Relaxed structures: ZrO2

Films of ZrO2 with (100) faces were cut to different thicknesses. Each has the bulk's composition, and bare surfaces. The in-plane lattice was held at the bulk's, and all atoms relaxed.

ZrO2 (P42/mnm), relaxed in PBE (VASP):
{"group": "P4_2/mnm", "cell": {"a": 4.903, "c": 3.266}, "sites": [["O", "4g", 0.1942, 0.1942, 0.5], ["Zr", "2a", 0, 0, 0]]}

The (100) surface of ZrO2 (P42/mnm), 4.9 Å film, relaxed in PBE (VASP):
6
Lattice="4.9028 0 0 0 3.2663 0 0 0 17.3557" pbc="T T F"
O 1.629 0 6.494
Zr 2.218 1.633 7.477
O 3.507 0 8.291
O 1.056 1.633 9.065
Zr 4.67 0 9.879
O 4.08 1.633 10.861

The (100) surface of ZrO2 (P42/mnm), 4.9 Å film, relaxed in PBEsol (SIESTA):
6
Lattice="4.851 0 0 0 3.2516 0 0 0 17.3557" pbc="T T F"
O 1.578 0 6.536
Zr 2.201 1.626 7.495
O 3.498 0 8.256
O 1.072 1.626 9.1
Zr 4.626 0 9.861
O 4.003 1.626 10.819

The (100) surface of ZrO2 (P42/mnm), 7.4 Å film, relaxed in PBE (VASP):
9
Lattice="4.9028 0 0 0 3.2663 0 0 0 19.8071" pbc="T T F"
O 1.785 0 6.461
Zr 2.351 1.633 7.47
O 3.566 0 8.329
O 1.014 1.633 8.984
Zr 0 0 9.904
O 3.889 1.633 10.823
O 1.337 0 11.478
Zr 2.552 1.633 12.337
O 3.118 0 13.346

The (100) surface of ZrO2 (P42/mnm), 7.4 Å film, relaxed in PBEsol (SIESTA):
9
Lattice="4.851 0 0 0 3.2516 0 0 0 19.8071" pbc="T T F"
O 1.731 0 6.511
Zr 2.331 1.626 7.497
O 3.551 0 8.315
O 1.028 1.626 9.026
Zr 0 0 9.904
O 3.823 1.626 10.781
O 1.3 0 11.492
Zr 2.52 1.626 12.311
O 3.12 0 13.297

The (100) surface of ZrO2 (P42/mnm), 9.8 Å film, relaxed in PBE (VASP):
12
Lattice="4.9028 0 0 0 3.2663 0 0 0 22.2585" pbc="T T F"
O 1.724 0 6.45
Zr 2.273 1.633 7.461
O 3.508 0 8.324
O 0.955 1.633 8.964
Zr 4.785 0 9.892
O 3.914 1.633 10.847
O 1.463 0 11.412
Zr 2.334 1.633 12.367
O 3.406 0 13.294
O 1.057 1.633 13.934
Zr 4.724 0 14.798
O 4.176 1.633 15.809

The (100) surface of ZrO2 (P42/mnm), 9.8 Å film, relaxed in PBEsol (SIESTA):
12
Lattice="4.851 0 0 0 3.2516 0 0 0 22.2585" pbc="T T F"
O 1.677 0 6.509
Zr 2.255 1.626 7.502
O 3.486 0 8.333
O 0.958 1.626 9.012
Zr 4.74 0 9.909
O 3.863 1.626 10.845
O 1.437 0 11.413
Zr 2.315 1.626 12.35
O 3.383 0 13.246
O 1.06 1.626 13.926
Zr 4.68 0 14.757
O 4.103 1.626 15.749

The (100) surface of ZrO2 (P42/mnm), 12.3 Å film, relaxed in PBE (VASP):
15
Lattice="4.9028 0 0 0 3.2663 0 0 0 24.7099" pbc="T T F"
O 1.796 0 6.451
Zr 2.346 1.633 7.463
O 3.577 0 8.325
O 1.015 1.633 8.963
Zr 4.868 0 9.894
O 3.953 1.633 10.839
O 1.509 0 11.402
Zr 2.451 1.633 12.355
O 3.394 0 13.307
O 0.949 1.633 13.871
Zr 0.034 0 14.816
O 3.888 1.633 15.747
O 1.326 0 16.385
Zr 2.557 1.633 17.247
O 3.107 0 18.259

The (100) surface of ZrO2 (P42/mnm), 12.3 Å film, relaxed in PBEsol (SIESTA):
15
Lattice="4.851 0 0 0 3.2516 0 0 0 24.7099" pbc="T T F"
O 1.748 0 6.523
Zr 2.326 1.626 7.516
O 3.552 0 8.348
O 1.017 1.626 9.022
Zr 4.821 0 9.923
O 3.905 1.626 10.851
O 1.487 0 11.419
Zr 2.426 1.626 12.355
O 3.364 0 13.291
O 0.946 1.626 13.859
Zr 0.03 0 14.787
O 3.834 1.626 15.688
O 1.299 0 16.362
Zr 2.525 1.626 17.194
O 3.103 0 18.187
